Computed properties of ScTaGe2 (Pmc21)

This crystal was derived from ScTaSi2 (Pmc21; itself made from TiSi by substitution) by replacing Si by Ge.

Method
The DFT code relaxed the cell in PBEsol, with the DFT code's soft PAW datasets, plane waves to 420 eV, Gaussian smearing of 0.1 eV. A copy was also relaxed with the machine-learned potential PET-MAD-S 1.6.

Computing times, on virtual CPUs of a shared Intel Xeon (Granite Rapids) server
Method | k-points | One run
PBEsol | 10×7×6 | 3.1 min on 1 CPU
PET-MAD-S 1.6 | n/a | under 1 s on 1 CPU
One run is the wall time to compute the 8-atom cell from scratch, at fixed geometry with those k-points, plus any analysis of its bands, orbitals and charges, which differs between methods.

The density of states is a broadened average over interpolated bands, and can be 20% or more from the value at the Fermi level itself.

Structure
Orthorhombic, Pmc21 (No. 26), with a = 3.832 Å, b = 5.209 Å, c = 6.792 Å
Ge 2a (0, 0.404, 0.047), 2b (1/2, 0.094, 0.952)
Sc 2b (1/2, 0.384, 0.323)
Ta 2a (0, 0.117, 0.678)

Properties
Property | PBEsol | PET-MAD-S 1.6
Formation energy (eV/atom) | −0.546 | −0.509
Volume per atom (Å³) | 16.94 | 17.22
Bulk modulus (GPa) | n/a | 127
Density of states within 0.4 eV of E_F (states/eV per atom) | 0.34 | n/a

It has no band gap in PBEsol, and the states at the Fermi level are mainly Ta d and Sc d.

Stability
At 0 K, PET-MAD-S 1.6 finds no imaginary vibration in a supercell of 64 atoms.